Relaxed structures: Zn2SiO4

In Zn2SiO4, a fraction x of the Si atoms was replaced by Ge. Every composition used one cell of 42 atoms with 6 of these sites, and the atoms and the lattice relaxed.

Zn2SiO4 (R-3), relaxed in r2SCAN:
{"group": "R-3", "cell": {"a": 13.944, "c": 9.288}, "sites": [["O", "18f", 0.0035, 0.3219, 0.7485], ["O", "18f", 0.0771, 0.2058, 0.8965], ["O", "18f", 0.082, 0.2079, 0.6068], ["O", "18f", 0.1049, 0.2154, 0.25], ["Si", "18f", 0.0155, 0.2113, 0.7503], ["Zn", "18f", 0.017, 0.2095, 0.0844], ["Zn", "18f", 0.0223, 0.2145, 0.4184]]}

Zn2SiO4 (R-3), relaxed in PBEsol:
{"group": "R-3", "cell": {"a": 13.958, "c": 9.28}, "sites": [["O", "18f", 0.0031, 0.3221, 0.7484], ["O", "18f", 0.0776, 0.2062, 0.8973], ["O", "18f", 0.0824, 0.2077, 0.6061], ["O", "18f", 0.1045, 0.2153, 0.2497], ["Si", "18f", 0.0156, 0.2114, 0.7503], ["Zn", "18f", 0.0169, 0.2097, 0.0843], ["Zn", "18f", 0.0225, 0.2144, 0.4184]]}

Zn2SiO4 (R-3), relaxed in r2SCAN+D3(BJ):
{"group": "R-3", "cell": {"a": 13.899, "c": 9.27}, "sites": [["O", "18f", 0.0039, 0.3224, 0.7488], ["O", "18f", 0.0774, 0.2056, 0.8965], ["O", "18f", 0.0827, 0.2083, 0.6066], ["O", "18f", 0.1054, 0.2158, 0.2504], ["Si", "18f", 0.016, 0.2117, 0.7503], ["Zn", "18f", 0.0179, 0.2096, 0.0844], ["Zn", "18f", 0.0227, 0.2148, 0.4185]]}

Zn12Si5GeO24 (P1), relaxed in r2SCAN:
42
Lattice="7.0065 4.0317 3.096 -7.0061 4.0237 3.1057 -0.0068 -8.0731 3.124" pbc="T T T"
Si 1.256 -2.57 2.321
O 2.258 -1.273 2.321
Si -2.857 0.19 2.34
Si 1.592 2.359 2.328
O -0.029 2.58 2.322
O -2.243 -1.329 2.353
O 0.305 -2.527 3.659
O -2.349 1.002 3.669
O 2.035 1.521 3.662
Zn -1.25 -5.559 3.942
O -2.532 -4.102 3.889
Zn -1.659 -2.359 3.893
Zn 2.804 -0.282 3.9
O 4.73 -0.036 3.882
Zn 5.426 1.768 3.879
Zn -1.186 2.592 3.869
Zn -4.175 3.807 3.895
O -2.272 4.209 3.864
O 2.01 -6.519 4.101
O -6.652 1.508 4.067
O 4.651 4.949 4.068
O -1.969 6.517 5.223
O -4.67 -4.979 5.265
Zn 4.152 -3.846 5.448
Zn 1.175 -2.604 5.42
O 6.697 -1.574 5.35
O -4.804 0.124 5.438
Zn -2.859 0.235 5.402
Zn 1.709 2.314 5.419
Zn 1.225 5.522 5.41
O 2.253 -4.225 5.473
Zn -5.377 -1.73 5.461
O 2.526 4.077 5.45
O -2.035 -1.551 5.648
O -0.245 2.512 5.569
O 2.324 -1.004 5.663
O 0.031 -2.612 6.99
Si -1.592 -2.38 6.994
Si 2.846 -0.208 6.999
O -2.381 1.219 6.994
O 2.254 1.322 6.996
Ge -1.257 2.568 6.999

Zn12Si5GeO24 (P1), relaxed in PBEsol:
42
Lattice="7.0136 4.0353 3.0942 -7.0139 4.0288 3.1034 -0.0058 -8.081 3.1208" pbc="T T T"
Si 1.257 -2.574 2.32
O -2.238 -1.332 2.348
O 2.26 -1.267 2.316
Si -2.86 0.192 2.338
Si 1.594 2.36 2.327
O -0.036 2.579 2.318
O 0.301 -2.528 3.663
O -2.348 1.008 3.673
O 2.037 1.515 3.666
Zn -1.254 -5.56 3.938
O -2.528 -4.1 3.882
Zn -1.661 -2.356 3.891
Zn 2.806 -0.287 3.897
O 4.728 -0.032 3.874
Zn 5.433 1.766 3.876
Zn -1.186 2.595 3.866
Zn -4.177 3.814 3.891
O -2.274 4.208 3.859
O 2.021 -6.527 4.09
O -6.664 1.504 4.057
O 4.652 4.963 4.059
O -1.976 6.528 5.226
O -4.672 -4.992 5.267
Zn 4.153 -3.851 5.445
Zn 1.174 -2.606 5.416
O 6.71 -1.571 5.354
O -4.801 0.123 5.437
Zn -2.858 0.24 5.399
Zn 1.712 2.311 5.415
Zn 1.229 5.524 5.407
O 2.254 -4.222 5.473
Zn -5.381 -1.726 5.457
O 2.522 4.075 5.45
O -2.036 -1.545 5.637
O -0.24 2.51 5.557
O 2.322 -1.009 5.653
O 0.038 -2.611 6.988
Si -1.594 -2.38 6.988
Si 2.849 -0.209 6.993
O -2.391 1.219 6.992
O 2.251 1.326 6.994
Ge -1.258 2.573 6.994

Zn6SiGe2O12 (P1), relaxed in PBEsol:
42
Lattice="7.0856 4.083 3.1357 -7.0842 4.0763 3.1413 -0.0051 -8.1733 3.1566" pbc="T T T"
O -0.014 2.59 2.338
Ge 1.25 -2.635 2.362
O -2.267 -1.424 2.365
O 2.336 -1.236 2.367
Ge -2.89 0.229 2.364
Si 1.624 2.383 2.351
O 2.059 1.549 3.709
O 0.245 -2.591 3.815
O -2.33 1.082 3.8
O -2.567 -4.15 3.927
Zn -1.718 -2.398 3.934
O 4.778 -0.056 3.921
Zn 5.45 1.753 3.925
Zn -1.13 2.637 3.921
Zn -4.25 3.842 3.926
O -2.338 4.157 3.89
Zn -1.225 -5.565 3.972
Zn 2.844 -0.258 3.962
O -6.785 1.543 4.029
O 4.735 5.098 4.026
O 2.052 -6.608 4.148
O -4.71 -5.049 5.313
O 6.808 -1.509 5.41
O -2.045 6.649 5.372
O 2.281 -4.284 5.521
Zn 4.174 -3.857 5.5
Zn 1.226 -2.639 5.503
Zn -5.422 -1.8 5.517
O -4.784 0.031 5.508
Zn -2.863 0.299 5.493
Zn 1.719 2.319 5.487
O 2.449 4.119 5.522
Zn 1.234 5.625 5.466
O -2.12 -1.517 5.619
O -0.235 2.54 5.643
O 2.368 -1.023 5.719
O 0.1 -2.666 7.067
Ge -1.647 -2.402 7.067
Si 2.882 -0.222 7.072
O -2.354 1.232 7.098
O 2.251 1.306 7.068
Ge -1.249 2.613 7.086

Zn6SiGe2O12 (P1), relaxed in r2SCAN+D3(BJ):
42
Lattice="7.0569 4.0667 3.1302 -7.0545 4.0583 3.1358 -0.0061 -8.1406 3.1534" pbc="T T T"
Si 1.625 2.371 2.348
O -0.002 2.581 2.339
Ge 1.239 -2.63 2.359
O -2.266 -1.409 2.367
O 2.32 -1.243 2.37
Ge -2.88 0.235 2.361
O 2.059 1.545 3.698
O 0.24 -2.592 3.804
O -2.327 1.083 3.788
O -2.56 -4.144 3.925
Zn -1.718 -2.391 3.929
O 4.767 -0.055 3.92
Zn 5.418 1.759 3.918
Zn -1.121 2.63 3.917
Zn -4.238 3.81 3.921
O -2.333 4.144 3.889
Zn -1.207 -5.542 3.967
Zn 2.835 -0.261 3.957
O -6.76 1.539 4.031
O 4.725 5.074 4.028
O 2.044 -6.586 4.15
O -4.696 -5.03 5.298
O 6.783 -1.507 5.395
O -2.033 6.625 5.354
O 2.278 -4.273 5.511
Zn 4.162 -3.829 5.491
Zn 1.219 -2.635 5.493
Zn -5.39 -1.806 5.51
O -4.771 0.029 5.495
Zn -2.853 0.301 5.484
Zn 1.718 2.311 5.478
O 2.442 4.111 5.507
Zn 1.212 5.601 5.455
O -2.123 -1.516 5.616
O -0.231 2.539 5.641
O 2.364 -1.026 5.716
O 0.086 -2.657 7.05
Ge -1.649 -2.393 7.055
Si 2.87 -0.229 7.06
O -2.337 1.236 7.083
O 2.25 1.292 7.051
Ge -1.238 2.607 7.076

Zn12SiGe5O24 (P1), relaxed in PBEsol:
42
Lattice="7.1111 4.093 3.1601 -7.1103 4.0999 3.1492 0.0064 -8.2012 3.1656" pbc="T T T"
Ge 1.246 -2.64 2.369
O -2.246 -1.303 2.368
O 2.341 -1.25 2.365
Si -2.891 0.218 2.373
Ge 1.665 2.4 2.371
O -0.09 2.628 2.367
O -2.387 1.02 3.726
O 0.228 -2.578 3.808
O 2.131 1.513 3.825
O -2.458 -4.138 3.919
Zn -1.727 -2.335 3.93
Zn 2.896 -0.299 3.949
O 4.823 -0.047 3.95
Zn -1.202 2.598 3.946
Zn -4.25 3.837 3.943
O -2.346 4.174 3.932
Zn -1.23 -5.638 3.982
O -6.821 1.506 4.041
Zn 5.461 1.786 3.976
O 2.105 -6.669 4.071
O 4.706 5.084 4.164
O -4.765 -5.12 5.407
O 6.816 -1.57 5.435
O -2.093 6.68 5.411
Zn 1.161 -2.644 5.514
Zn -5.463 -1.767 5.519
O -4.81 0.053 5.537
Zn -2.881 0.297 5.49
Zn 1.73 2.381 5.521
O 2.585 4.134 5.549
Zn 1.252 5.551 5.508
O 2.349 -4.179 5.555
Zn 4.254 -3.82 5.557
O 2.363 -1.088 5.647
O -0.237 2.576 5.65
O -2.099 -1.509 5.657
O 0.101 -2.659 7.126
Ge -1.651 -2.404 7.115
Ge 2.904 -0.242 7.098
O -2.346 1.245 7.098
O 2.27 1.409 7.099
Ge -1.244 2.634 7.104
